Crystal record: RbCuFeO2 (C2/m)

The starting structure is that of KLiMnO2 (C2/m), with Mn replaced by Fe, K replaced by Rb, and Li replaced by Cu.

Method
VASP relaxed the atoms and the lattice in PBE+U, with PBE PAW potentials (O, Fe_pv, Cu, Rb_sv), a 520 eV cutoff, Gaussian smearing of 0.05 eV, U = 5.3 eV on Fe d and 3×4×3 k-points along the computed cell's own vectors. r2SCAN was run once at that geometry, with no U, from the same starting spins. The spins are collinear and spin–orbit coupling is left out, so no moment has an orbital part. An atom's moment is the part within a sphere round it, so the atoms' moments needn't add up to the cell's. In a test, such moments on V to Ni lay typically 0.2 to 0.4 μB from measured ordered moments. In a test, a search of spin orders like the one below ended with antiparallel spins for three in four known antiferromagnets, and with parallel ones for seven in eight ferromagnets.

Computing times, on virtual CPUs of a shared Intel Xeon server
Method | k-points | Work | Runs | Total CPU time
PBE+U (VASP) | 3×4×3 | 1 cell of 20 atoms, relaxed | 16 | 19 h
r2SCAN (VASP) | 3×4×3 | 1 cell of 20 atoms, fixed geometry | 1 | 80 min
A total includes any relaxation, mostly from another method's geometry, and further runs for band edges, spin states, other properties or references, whose cells and meshes can differ.

The atoms moved far, or the cell changed much in shape, as it relaxed. So its bonds may not be those of the starting structure. The PBE+U formation energy is against the pure elements, each relaxed by the same method but with no U on Fe. It includes the fitted corrections of Wang et al. (2021) that the Materials Project uses: −0.687 eV for each O and −2.256 eV for each Fe. In a test on known compounds, such values lay typically 0.05 eV per atom from measured enthalpies, and over 0.18 in one case of ten. It doesn't show whether the crystal is stable against other compounds.

Results
Net spin moment of the 20-atom cell: PBE+U gives 0.00 μB, r2SCAN gives 0.00 μB
Formation energy: PBE+U gives −1.143 eV/atom
Volume: PBE+U gives 19.22 Å³ per atom

In PBE+U the state given has antiparallel spins that cancel, and a gap at the computed k-points. Its spins started with sizes of 5 μB on Fe. The cell was doubled to hold this order. The crystal was first relaxed from a start with parallel spins, and two other patterns of signs were then tried at that geometry. The lower lay 20 meV per atom of Fe below the first state, so it was relaxed in its turn and is the one given. The first had parallel spins, with a net moment of 16.00 μB for this cell. An order that wasn't tried may lie lower. The relaxation kept the symmetry of the atoms and their starting spins. Any distortions of under 0.02 Å were then averaged out.

Structure
The crystal is monoclinic (C2/m). Its 20-atom cell in fractional coordinates:
a, b, c = 7.115, 7.538, 8.011 Å; α, β, γ = 112.3°, 90°, 103.65°
O 0.3081 0.2322 0.8356
O 0.1919 0.7678 0.1644
O 0.0439 0.1758 0.4512
O 0.4561 0.8242 0.5488
O 0.8081 0.2322 0.8356
O 0.6919 0.7678 0.1644
O 0.5439 0.1758 0.4512
O 0.9561 0.8242 0.5488
Fe 0.4638 0.8551 0.2802
Fe 0.0362 0.1449 0.7198
Fe 0.9638 0.8551 0.2802
Fe 0.5362 0.1449 0.7198
Cu 0.1979 0.7916 0.5518
Cu 0.3021 0.2084 0.4482
Cu 0.6979 0.7916 0.5518
Cu 0.8021 0.2084 0.4482
Rb 0.0916 0.3664 0.1602
Rb 0.4084 0.6336 0.8398
Rb 0.5916 0.3664 0.1602
Rb 0.9084 0.6336 0.8398

Spin moments in μB, in the same order of atoms:
PBE+U: 0.00 0.00 0.00 0.00 0.00 0.00 0.00 0.00 3.67 3.67 −3.67 −3.67 0.00 0.00 0.00 0.00 0.00 0.00 0.00 0.00
r2SCAN: 0.00 0.00 0.00 0.00 0.00 0.00 0.00 0.00 3.50 3.50 −3.50 −3.50 0.00 0.00 0.00 0.00 0.00 0.00 0.00 0.00